Computed properties of NbMnPt4Al2 (P4/mmm)

NbMnPt4Al2 was derived from CrMnRh4Al2 (P4/mmm) by replacing Rh by Pt, then replacing Cr by Nb.

We optimised the atoms and lattice with plane-wave PBEsol in our DFT code, keeping the symmetry. We then ran the hybrid HSE06 (our DFT code) on the result. For comparison we relaxed it with the machine-learned potential PET-OMat-S.

Computing times, on virtual CPUs of a shared AMD EPYC server
Method | k-points | One run
PBEsol (our DFT code) | 9×9×3 | 98 s on 1 CPU
r2SCAN (VASP) | 9×9×3 | not given
HSE06 (our DFT code) | 9×9×3 | 3.4 min on 16 CPUs
PET-OMat-S | n/a | under 1 s on 1 CPU
PBEsol+DMFT (w2dynamics) | 10×10×6 | not given
One run is the wall time to compute the 16-atom cell from scratch, at fixed geometry with those k-points, plus any analysis of its bands, orbitals and charges, which differs between methods. DMFT's k-points and times are for primitive cells, which can have fewer atoms, and one run covers its bands and all the iterations of its loop.

The formation energy's elemental references include antiferromagnetic fcc Mn. HSE06 tends to make a metal's bands too wide and its moments too large, so a GGA is often nearer to measurement. Bulk NbMnPt4Al2 was computed with one antiparallel order, which can lower its symmetry. At its relaxed geometry under PBEsol, the parallel order ends about 50 meV per magnetic atom lower, so the moment, gap and stability given are not the ground state's.

data_NbMnPt4Al2
_symmetry_space_group_name_H-M 'P4/mmm'
_symmetry_Int_Tables_number 123
_cell_length_a 3.961
_cell_length_b 3.961
_cell_length_c 7.528
_cell_angle_alpha 90
_cell_angle_beta 90
_cell_angle_gamma 90
loop_
_atom_site_label
_atom_site_fract_x
_atom_site_fract_y
_atom_site_fract_z
Al1 0 0 0.5
Al2 0.5 0.5 0
Nb1 0 0 0
Mn1 0.5 0.5 0.5
Pt1 0 0.5 0.261

At 0 K, PET-OMat-S finds no imaginary vibration in a supercell of 64 atoms.

Formation energy (eV/atom): PBEsol gives −0.636, PET-OMat-S gives −0.675
Spin moment per atom (μB): PBEsol gives 0.00, HSE06 gives 0.14
Volume per atom (Å³): PBEsol gives 14.77, PET-OMat-S gives 15.25
Bulk modulus (GPa): PET-OMat-S gives 180

It has no band gap in PBEsol, and the states at the Fermi level are mainly Nb d and Pt d. It has none in HSE06 either. Dynamical mean-field theory (PBEsol+DMFT in w2dynamics; U = 6 eV and J = 0.76 eV on Mn d; U = 3 eV and J = 0.48 eV on Nb d) describes the paramagnet at 600 K. Such results depend on U and J. The paramagnet is a metal whose carriers scatter off the localised d electrons of Mn, so no mass enhancement is given. It has unscreened d moments of up to 3.6 μB.